Relaxed structures: InGaAsBi

The amount of Sn in InGaAsBi was varied, by putting it in place of one In atom in cells of 32 and 16 atoms. In each cell the atoms and the lattice relaxed.

Sn substituting for In in InGaAsBi (Pmm2), 12.5% Sn, relaxed in PBE (VASP):
{"group": "Fmm2", "cell": {"a": 17.802, "b": 17.863, "c": 12.758}, "sites": [["As", "8c", 0, 0.1234, 0.1172], ["As", "8c", 0, 0.1251, 0.6171], ["As", "16e", 0.2488, 0.1259, 0.6155], ["Bi", "8d", 0.1258, 0, 0.8835], ["Bi", "8d", 0.1297, 0, 0.3843], ["Bi", "16e", 0.1245, 0.2489, 0.8844], ["Ga", "16e", 0.1234, 0.1267, 0.5116], ["Ga", "16e", 0.1264, 0.1239, 0.0124], ["In", "4a", 0, 0, 0.7383], ["In", "8b", 0.25, 0.25, 0.2388], ["In", "8c", 0, 0.2497, 0.238], ["In", "8d", 0.2478, 0, 0.7322], ["Sn", "4a", 0, 0, 0.2436]]}

Sn substituting for In in InGaAsBi (Pmm2), 25% Sn, relaxed in PBE (VASP):
16
Lattice="-8.8921 0 0 4.446 4.4937 6.3893 -4.446 4.4937 -6.3893" pbc="T T T"
In -8.892 4.494 -3.461
Sn -4.446 4.494 -3.287
Bi -6.762 4.494 -1.454
Bi -2.13 4.494 -1.454
Ga -6.649 2.213 0.15
Ga -2.243 2.213 0.15
Ga -6.649 6.774 0.15
Ga -2.243 6.774 0.15
As 0 2.241 1.493
As -4.446 2.276 1.483
As -4.446 6.712 1.483
As 0 6.747 1.493
In -4.446 4.494 3.043
In 0 4.494 3.044
Bi -2.225 4.494 4.898
Bi 2.225 4.494 4.898
